Relaxed structures: Hf3CN2

The amount of Se in Hf3CN2 was varied, by putting it in place of one N atom (site 1 of 2) in cells of 36 and 12 atoms. In each cell the atoms and the lattice relaxed.

Hf3CN2 (P6322), relaxed in LDA (Quantum ESPRESSO):
{"group": "P6_322", "cell": {"a": 5.423, "c": 5.392}, "sites": [["C", "2d", "1/3", "2/3", 0.75], ["Hf", "6g", 0, 0.3332, 0], ["N", "2b", 0, 0, 0.25], ["N", "2c", "1/3", "2/3", 0.25]]}

Se substituting for N (site 1 of 2) in Hf3CN2 (P6322), 8.33% Se, relaxed in r2SCAN (VASP):
{"group": "R32", "cell": {"a": 9.593, "c": 16.593}, "sites": [["C", "3a", 0, 0, 0], ["C", "6c", 0, 0, 0.3333], ["C", "9e", 0, 0.6652, 0.5], ["Hf", "18f", 0.0948, 0.5481, 0.0756], ["Hf", "18f", 0.1098, 0.2197, 0.7513], ["Hf", "18f", 0.111, 0.8889, 0.0835], ["N", "6c", 0, 0, 0.166], ["N", "9d", 0, 0.3277, 0], ["N", "9d", 0, 0.6724, 0], ["N", "9e", 0, 0.3348, 0.5], ["Se", "3b", 0, 0, 0.5]]}

Se substituting for N (site 1 of 2) in Hf3CN2 (P6322), 8.33% Se, relaxed in PBEsol (VASP):
{"group": "R32", "cell": {"a": 9.546, "c": 16.481}, "sites": [["C", "3b", 0, 0, 0.5], ["C", "6c", 0, 0, 0.1666], ["C", "9d", 0, 0.6654, 0], ["Hf", "18f", 0.0946, 0.5477, 0.5759], ["Hf", "18f", 0.1101, 0.2204, 0.251], ["Hf", "18f", 0.1109, 0.2219, 0.5836], ["N", "6c", 0, 0, 0.3337], ["N", "9d", 0, 0.3347, 0], ["N", "9e", 0, 0.3279, 0.5], ["N", "9e", 0, 0.6721, 0.5], ["Se", "3a", 0, 0, 0]]}

Se substituting for N (site 1 of 2) in Hf3CN2 (P6322), 25% Se, relaxed in r2SCAN (VASP):
12
Lattice="0 0 5.6683 -2.8268 -4.8961 0 5.6535 0 0" pbc="T T T"
N 0 -3.264 0
Se 2.827 -1.632 0
C 0 0 0
Hf -1.011 -4.791 1.537
Hf 1.828 -3.376 1.537
Hf -0.817 -1.625 1.537
N 0 -3.264 2.834
C 2.827 -1.632 2.834
N 0 0 2.834
Hf 1.011 -4.791 4.132
Hf -1.828 -3.376 4.132
Hf 0.817 -1.625 4.132

Se substituting for N (site 1 of 2) in Hf3CN2 (P6322), 25% Se, relaxed in PBEsol (VASP):
12
Lattice="0 0 5.6212 -2.8138 -4.8737 0 5.6277 0 0" pbc="T T T"
N 0 -3.249 0
Se 2.814 -1.625 0
C 0 0 0
Hf -1.008 -4.763 1.52
Hf 1.815 -3.365 1.52
Hf -0.807 -1.619 1.52
N 0 -3.249 2.811
C 2.814 -1.625 2.811
N 0 0 2.811
Hf 1.008 -4.763 4.102
Hf -1.815 -3.365 4.102
Hf 0.807 -1.619 4.102

Se substituting for N (site 1 of 2) in Hf3CN2 (P6322), 25% Se, relaxed in LDA (Quantum ESPRESSO):
12
Lattice="0 0 5.5848 -2.7971 -4.8448 0 5.5943 0 0" pbc="T T T"
N 0 -3.23 0
Se 2.797 -1.615 0
C 0 0 0
Hf -1.002 -4.734 1.509
Hf 1.803 -3.345 1.509
Hf -0.802 -1.61 1.509
N 0 -3.23 2.792
C 2.797 -1.615 2.792
N 0 0 2.792
Hf 1.002 -4.734 4.076
Hf -1.803 -3.345 4.076
Hf 0.802 -1.61 4.076
